Crystal record: KO2I (C2/c)

This crystal was derived from NaO2Cl (C2/c) by replacing Cl by I, then replacing Na by K.

PBEsol: plane-wave DFT (VASP), gave the structure
HSE06: hybrid DFT (Quantum ESPRESSO), at the PBEsol geometry

Computing times, on virtual CPUs of a shared Intel Xeon server
Method | k-points | One run
PBEsol (VASP) | 6×6×4 | not given
MGGAC (VASP) | 6×6×4 | not given
r2SCAN (VASP) | 6×6×4 | not given
HSE06 (Quantum ESPRESSO) | 3×3×3 | 10 min on 16 CPUs
HSEsol (VASP) | 3×3×3 | not given
HSE06+BSE (VASP) | 7×7×5 | not given
One run is the wall time to compute the 8-atom cell from scratch, at fixed geometry with those k-points, plus any analysis of its bands, orbitals and charges, which differs between methods. The time of a method with +BSE in its name includes its semilocal bands and screening, but not the run whose gap it borrows.

A machine-learned potential finds that this structure, once disturbed, distorts and gains at least 11 meV per atom. The HSE06 k-mesh misses a band edge, which was reached by a step of 0.43 eV along the PBEsol bands. Spin-orbit coupling is left out of the properties listed below, though the crystal holds I. The formation energy's elemental references include the I2 molecule. Optical values are for the mean permittivity over polarisations, from direct transitions, broadened by 0.1 eV or more, and lack excitons, local fields and phonons. They have a k-mesh of their own, which can leave them a few per cent off. For HSE06 they come from the transitions of PBEsol, all moved by the difference between the direct gaps, which can jump by a few tenths of an eV where that gap changes its k-point or its bands. The onset of absorption is not the band gap. In tests on known crystals, it was typically 23% too low in PBEsol and 8% too low in r2SCAN, but 9% too high with the hybrid HSE06.

The crystal is monoclinic (C2/c). Its primitive cell in JSON:
{"lattice_angstrom": [[3.6986, -3.6267, -0.1026], [3.6986, 3.6267, -0.1026], [-3.4403, 0.0, 6.3972]], "species": ["O", "O", "O", "O", "K", "K", "I", "I"], "fractional": [[0.9329, 0.3483, 0.1637], [0.0671, 0.6517, 0.8363], [0.6517, 0.0671, 0.3363], [0.3483, 0.9329, 0.6637], [0.8806, 0.1194, 0.75], [0.1194, 0.8806, 0.25], [0.3711, 0.6289, 0.75], [0.6289, 0.3711, 0.25]]}

Property | Method and value
Band gap (eV) | PBEsol gives 1.15, HSE06 gives 2.62
Formation energy (eV/atom) | PBEsol gives −0.925
Volume per atom (Å³) | PBEsol gives 21.13
Onset of strong absorption (10 per μm), in eV | HSE06 gives 3.52

In PBEsol the gap is direct; the valence edge is mainly O p and I p; the conduction edge is mainly O p and I p. The machine-learned potential MACE-MPA-0 disagrees on the volume per atom, giving 22.61 Å³. Excitons were added by the Bethe-Salpeter equation (HSE06+BSE, in VASP), on r2SCAN bands moved rigidly to the gap of HSE06. In tests, such excitons' binding energies lay 10 to 90% above those of published calculations. The ions are held still. In a polar crystal their screening weakens the real binding, at times severalfold if it is well under 1 eV. In HSE06+BSE, the lowest direct exciton's binding energy is 1.52 eV. The binding energy counts from the smallest direct gap, and that exciton is dark or weak.

At 0 K, PBEsol finds almost no stiffness against one strain, though local-orbital PBEsol in the program SIESTA finds no imaginary vibration at the zone centre.